Crystal record: RbCrS2O8 (P-3)

RbCrS2O8 was built from KCrS2O8 (P-3) by replacing K by Rb.

Method
PBEsol: plane-wave DFT (VASP), gave the structure
HSE06: hybrid DFT (VASP), at the PBEsol geometry
PBEsol+U+SOC: plane-wave DFT (VASP; U = 3 eV on Cr d), at the PBEsol geometry

Computing times, on virtual CPUs of a shared Intel Xeon server
Method | k-points | One run
PBEsol (VASP) | 6×6×3 | not given
PBEsol+U+SOC (VASP) | 6×6×3 | not given
r2SCAN (VASP) | 6×6×3 | not given
OFR2 (VASP) | 6×6×3 | not given
DD-r2SCANH (VASP) | 4×4×2 | not given
HSE06 (VASP) | 3×3×2 | not given
PBEsol+DMFT (w2dynamics) | 8×8×4 | 6.3 min on 8 CPUs
One run is the wall time to compute the 12-atom cell from scratch, at fixed geometry with those k-points, plus any analysis of its bands, orbitals and charges, which differs between methods. One run of DD-r2SCANH (VASP) leaves out the run for its permittivity. Semilocal runs correct the energies, forces and stresses of HSE06 (VASP) for a coarse k-mesh, and a single run's time leaves them out. DMFT's k-points and times are for primitive cells, which can have fewer atoms, and one run covers its bands and all the iterations of its loop.

The formation energy's elemental references include the S8 molecule. The HSE06 k-mesh is coarse, which can put its gap about 0.05 eV off. The spins were started parallel, and another order may lie lower.

Properties
Property | PBEsol | HSE06 | PBEsol+U+SOC
Band gap (eV) | 2.00 | 5.08 | 3.05
Formation energy (eV/atom) | −1.763 | n/a | n/a
Spin moment per atom (μB) | 0.25 | 0.25 | 0.25
Volume per atom (Å³) | 13.86 | n/a | n/a

In PBEsol the valence edge is mainly Cr d and O p; the conduction edge is mainly Cr d. The hybrid DD-r2SCANH in the program VASP disagrees on the band gap, giving 7.40 eV. Dynamical mean-field theory (PBEsol+DMFT in w2dynamics; U = 5.7 eV and J = 0.7 eV on Cr d; a static U of 8 eV on O p and 3 eV on S p) describes the paramagnet at 600 K. Such results depend on U and J, and a gap is typically 0.6 eV off. The paramagnet is an insulator, whose states are 81% Cr d just below the gap and 84% just above. It has a gap of about 3.7 eV and unscreened d moments of up to 2.9 μB.

Experiment
The measured lattice constant a is 4.785 Å at 298 K (West et al., 2008), while PBEsol gives 4.794 Å. The measured lattice constant c is 8.3685 Å at 298 K (West et al., 2008), while PBEsol gives 8.355 Å. The measured saturation moment per atom is 0.25 μB at 2 K (West et al., 2008; it includes the orbital moment), while PBEsol gives 0.25 μB.

Stability
At 0 K, PBEsol finds no imaginary vibration at the zone centre.

Structure
Trigonal, P-3 (No. 147), with a = 4.794 Å, c = 8.354 Å
O 2d (1/3, 2/3, 0.126), 6g (0.0620, 0.3543, 0.360)
S 2d (1/3, 2/3, 0.301)
Rb 1a (0, 0, 0)
Cr 1b (0, 0, 1/2)